Crystal record: Sc5FeN6 (P-3m1)

This crystal was modelled from Sc5TiN6 (P-3m1; itself made from ScN by substitution) by replacing Ti by Fe. The last PBEsol run on this cell left a force of 0.21 eV/Å and a stress of 0.9 GPa, so it isn't at rest in the electronic state that this run found.

Structure relaxed by PBEsol in the program Quantum ESPRESSO. Also run on that structure: r2SCAN (VASP). Relaxed separately: the machine-learned potential PET-OMat-S and PBE (VASP).

Computing times, on virtual CPUs of a shared server
Method | k-points | One run
PBEsol (Quantum ESPRESSO) | 12×12×2 | 3.8 min on 8 CPUs
PBE (VASP) | 12×12×2 | not given
r2SCAN (VASP) | 12×12×2 | not given
PET-OMat-S | n/a | under 1 s on 1 CPU
One run is the wall time to compute the 12-atom cell from scratch, at fixed geometry with those k-points, plus any analysis of its bands, orbitals and charges, which differs between methods.

The density of states is a broadened average over interpolated bands, and can be 20% or more from the value at the Fermi level itself. The orbitals' densities at the program's own Fermi level add up to more than the PBEsol density of states. Two such values in three are over 10% too low, and some by half. The spins were started parallel, and another order may lie lower.

{"space_group": "P-3m1 (No. 164)", "abc_angstrom": [3.117, 3.117, 14.822], "angles": [90, 90, 120], "sites": [["N", "2c", 0, 0, 0.2377], ["N", "2d", 0.6667, 0.3333, 0.0651], ["N", "2d", 0.3333, 0.6667, 0.4125], ["Sc", "2d", 0.6667, 0.3333, 0.325], ["Sc", "2d", 0.3333, 0.6667, 0.1501], ["Sc", "1b", 0, 0, 0.5], ["Fe", "1a", 0, 0, 0]]}

At 0 K, PET-OMat-S finds no imaginary vibration in a supercell of 48 atoms.

Property | Method and value
Band gap (eV) | PBEsol gives 0.00, r2SCAN gives 0.24, PBE gives 0.00
Formation energy (eV/atom) | PBEsol gives −1.743, PET-OMat-S gives −1.603
Spin moment per atom (μB) | PBEsol gives 0.00, r2SCAN gives 0.08, PBE gives 0.08
Volume per atom (Å³) | PBEsol gives 10.39, PET-OMat-S gives 10.79
Bulk modulus (GPa) | PET-OMat-S gives 195
Density of states within 0.4 eV of E_F (states/eV per atom) | PBEsol gives 0.31, PBE gives 0.22

It has no band gap in PBEsol, and the states at the Fermi level are mainly Fe d and N p. In VASP, PBEsol converged to another spin state.